Relaxed structures: Sc6InN7

Biaxial strain was applied to Sc6InN7 in the (0001) plane. Positive strain is tensile. Indices refer to the conventional cell of the ordered crystal (R-3m). On the cubic axes of the simpler crystal in which Sc and In aren't told apart, (0001) is of the type {111}. The atoms and the rest of the lattice relaxed, so that the only stress is the imposed one.

Sc6InN7 (R-3m), -3% biaxial strain in the (0001) plane, relaxed in PBEsol (VASP):
{"group": "R-3m", "cell": {"a": 3.092, "c": 55.156}, "sites": [["In", "3a", 0, 0, 0], ["N", "3b", 0, 0, 0.5], ["N", "6c", 0, 0, 0.0721], ["N", "6c", 0, 0, 0.214], ["N", "6c", 0, 0, 0.3587], ["Sc", "6c", 0, 0, 0.143], ["Sc", "6c", 0, 0, 0.285], ["Sc", "6c", 0, 0, 0.4291]]}

Sc6InN7 (R-3m), -1.5% biaxial strain in the (0001) plane, relaxed in PBEsol (VASP):
{"group": "R-3m", "cell": {"a": 3.14, "c": 54.746}, "sites": [["In", "3a", 0, 0, 0], ["N", "3b", 0, 0, 0.5], ["N", "6c", 0, 0, 0.072], ["N", "6c", 0, 0, 0.214], ["N", "6c", 0, 0, 0.3587], ["Sc", "6c", 0, 0, 0.143], ["Sc", "6c", 0, 0, 0.2851], ["Sc", "6c", 0, 0, 0.429]]}

Sc6InN7 (R-3m), +1.5% biaxial strain in the (0001) plane, relaxed in PBEsol (VASP):
{"group": "R-3m", "cell": {"a": 3.236, "c": 53.954}, "sites": [["In", "3a", 0, 0, 0], ["N", "3b", 0, 0, 0.5], ["N", "6c", 0, 0, 0.0719], ["N", "6c", 0, 0, 0.214], ["N", "6c", 0, 0, 0.3587], ["Sc", "6c", 0, 0, 0.143], ["Sc", "6c", 0, 0, 0.2852], ["Sc", "6c", 0, 0, 0.4289]]}

Sc6InN7 (R-3m), +3% biaxial strain in the (0001) plane, relaxed in PBEsol (VASP):
{"group": "R-3m", "cell": {"a": 3.284, "c": 53.563}, "sites": [["In", "3a", 0, 0, 0], ["N", "3b", 0, 0, 0.5], ["N", "6c", 0, 0, 0.0719], ["N", "6c", 0, 0, 0.2141], ["N", "6c", 0, 0, 0.3586], ["Sc", "6c", 0, 0, 0.143], ["Sc", "6c", 0, 0, 0.2853], ["Sc", "6c", 0, 0, 0.4289]]}

Sc6InN7 (R-3m), +3% biaxial strain in the (0001) plane, other dimensions held, relaxed in PBEsol (VASP):
{"group": "R-3m", "cell": {"a": 3.284, "c": 54.348}, "sites": [["In", "3a", 0, 0, 0], ["N", "3b", 0, 0, 0.5], ["N", "6c", 0, 0, 0.0719], ["N", "6c", 0, 0, 0.2141], ["N", "6c", 0, 0, 0.3587], ["Sc", "6c", 0, 0, 0.143], ["Sc", "6c", 0, 0, 0.2853], ["Sc", "6c", 0, 0, 0.4289]]}
